Relaxed structures: PtSe2

Sheets with different numbers of (0001) layers were taken from layered PtSe2, stacked as in the bulk. Each sheet stands free in vacuum, and its atoms and in-plane lattice relaxed.

PtSe2 (P-3m1), relaxed in rVV10 (VASP):
{"group": "P-3m1", "cell": {"a": 3.834, "c": 5.163}, "sites": [["Pt", "1a", 0, 0, 0], ["Se", "2d", "1/3", "2/3", 0.2558]]}

A sheet of PtSe2 (P-3m1), 1 layer, relaxed in rVV10 (VASP):
3
Lattice="3.7695 0 0 -1.8848 3.2645 0 0 0 15.6331" pbc="T T F"
Se 1.885 1.088 6.463
Pt 0 0 7.817
Se 0 2.176 9.17

A sheet of PtSe2 (P-3m1), 2 layers, relaxed in rVV10 (VASP):
6
Lattice="3.7948 0 0 -1.8974 3.2864 0 0 0 20.7828" pbc="T T F"
Se 1.897 1.095 6.384
Pt 0 0 7.735
Se 0 2.191 9.065
Se 1.897 1.095 11.718
Pt 0 0 13.047
Se 0 2.191 14.399

A sheet of PtSe2 (P-3m1), 3 layers, relaxed in rVV10 (VASP):
9
Lattice="3.8062 0 0 -1.9031 3.2963 0 0 0 25.9325" pbc="T T F"
Se 1.903 1.099 6.351
Pt 0 0 7.697
Se 0 2.198 9.02
Se 1.903 1.099 11.632
Pt 0 0 12.966
Se 0 2.198 14.301
Se 1.903 1.099 16.912
Pt 0 0 18.235
Se 0 2.198 19.582
